Relaxed structures: GaAlO3

In GaAlO3, every Al atom was replaced by Sc or In. Each began in the structure of GaAlO3, and the atoms and the lattice relaxed within its symmetry.

GaScO3 (P1), held on the lattice of GaAlO3, relaxed in PBEsol (VASP):
10
Lattice="0.7177 -2.8961 -0.0001 1.3395 0.3321 5.5697 -6.2014 0.0001 -0.0006" pbc="T T T"
O -2.17 -0.229 0.568
Sc -4.208 -0.739 1.038
O 0.911 -2.545 1.402
Sc -0.899 -1.452 1.737
O -2.976 -1.967 2.39
O -1.405 -0.04 3.233
Ga -3.152 -0.471 3.794
O 1.217 -0.927 4.179
Ga 0.597 -2.618 4.476
O -2.436 -1.832 5.028
